Relaxed structures: Na6S2O9

One point defect at a time was put into Na6S2O9: O vacancy (6-fold site); S vacancy. The perfect cell has 34 atoms. Its lattice was held, and the atoms relaxed.

Na6S2O9 (I4/mmm), relaxed in HSE06 (VASP):
{"group": "I4/mmm", "cell": {"a": 6.827, "c": 9.655}, "sites": [["Na", "4e", 0, 0, 0.2364], ["Na", "8h", 0.2363, 0.2363, 0], ["O", "2a", 0, 0, 0], ["O", "16n", 0, 0.3242, 0.3379], ["S", "4d", 0, 0.5, 0.25]]}

A neutral O vacancy (6-fold site) in Na6S2O9 (I4/mmm), 34-atom cell, relaxed in HSE06 (VASP):
{"group": "P4/mmm", "cell": {"a": 6.827, "c": 9.655}, "sites": [["Na", "2g", 0, 0, 0.249], ["Na", "2h", 0.5, 0.5, 0.2661], ["Na", "4j", 0.2449, 0.2449, 0], ["Na", "4k", 0.2648, 0.2648, 0.5], ["O", "1d", 0.5, 0.5, 0.5], ["O", "8s", 0, 0.3247, 0.3407], ["O", "8t", 0.1762, 0.5, 0.165], ["S", "4i", 0, 0.5, 0.2525]]}

A neutral O vacancy (6-fold site) in Na6S2O9 (I4/mmm), 34-atom cell, relaxed in PBEsol (VASP):
{"group": "P4/mmm", "cell": {"a": 6.834, "c": 9.664}, "sites": [["Na", "2g", 0, 0, 0.2489], ["Na", "2h", 0.5, 0.5, 0.2663], ["Na", "4j", 0.2446, 0.2446, 0], ["Na", "4k", 0.265, 0.265, 0.5], ["O", "1d", 0.5, 0.5, 0.5], ["O", "8s", 0, 0.3225, 0.3417], ["O", "8t", 0.1783, 0.5, 0.1638], ["S", "4i", 0, 0.5, 0.2524]]}

A neutral O vacancy (6-fold site) in Na6S2O9 (I4/mmm), 34-atom cell, relaxed in r2SCAN (VASP):
{"group": "P4/mmm", "cell": {"a": 6.787, "c": 9.598}, "sites": [["Na", "2g", 0, 0, 0.25], ["Na", "2h", 0.5, 0.5, 0.2656], ["Na", "4j", 0.2462, 0.2462, 0], ["Na", "4k", 0.264, 0.264, 0.5], ["O", "1d", 0.5, 0.5, 0.5], ["O", "8s", 0, 0.3225, 0.3419], ["O", "8t", 0.1784, 0.5, 0.1639], ["S", "4i", 0, 0.5, 0.2526]]}

A neutral S vacancy in Na6S2O9 (I4/mmm), 34-atom cell, spin-polarized, relaxed in HSE06 (VASP):
{"group": "C222", "cell": {"a": 9.655, "b": 9.655, "c": 9.655}, "sites": [["Na", "4k", 0.25, 0.25, 0.5126], ["Na", "4k", 0.25, 0.25, 0.9818], ["Na", "8l", 0.0154, 0.2531, 0.7525], ["Na", "8l", 0.2468, 0.4846, 0.7524], ["O", "4k", 0.25, 0.25, 0.748], ["O", "8l", 0.0753, 0.4247, 0.0745], ["O", "8l", 0.0877, 0.4123, 0.4117], ["O", "8l", 0.0879, 0.0879, 0.4118], ["O", "8l", 0.0882, 0.0882, 0.0876], ["S", "2a", 0, 0, 0], ["S", "2c", 0, 0.5, 0.5], ["S", "2d", 0, 0, 0.5]]}

A neutral S vacancy in Na6S2O9 (I4/mmm), 34-atom cell, spin-polarized, relaxed in PBEsol (VASP):
{"group": "C222", "cell": {"a": 9.664, "b": 9.664, "c": 9.664}, "sites": [["Na", "4k", 0.25, 0.25, 0.5169], ["Na", "4k", 0.25, 0.25, 0.987], ["Na", "8l", 0.0148, 0.2535, 0.7467], ["Na", "8l", 0.2463, 0.4852, 0.7466], ["O", "4k", 0.25, 0.25, 0.7512], ["O", "8l", 0.0764, 0.4234, 0.4246], ["O", "8l", 0.0888, 0.4112, 0.0894], ["O", "8l", 0.0889, 0.0889, 0.0893], ["O", "8l", 0.0892, 0.0892, 0.4113], ["S", "2a", 0, 0, 0], ["S", "2b", 0, 0.5, 0], ["S", "2d", 0, 0, 0.5]]}

A neutral S vacancy in Na6S2O9 (I4/mmm), 34-atom cell, spin-polarized, relaxed in r2SCAN (VASP):
{"group": "C222", "cell": {"a": 9.598, "b": 9.598, "c": 9.598}, "sites": [["Na", "4k", 0.25, 0.25, 0.511], ["Na", "4k", 0.25, 0.25, 0.9836], ["Na", "8l", 0.0143, 0.253, 0.753], ["Na", "8l", 0.2475, 0.4858, 0.7529], ["O", "4k", 0.25, 0.25, 0.748], ["O", "8l", 0.0773, 0.4227, 0.0762], ["O", "8l", 0.0888, 0.4112, 0.4106], ["O", "8l", 0.0889, 0.0889, 0.4106], ["O", "8l", 0.0892, 0.0893, 0.0887], ["S", "2a", 0, 0, 0], ["S", "2c", 0, 0.5, 0.5], ["S", "2d", 0, 0, 0.5]]}
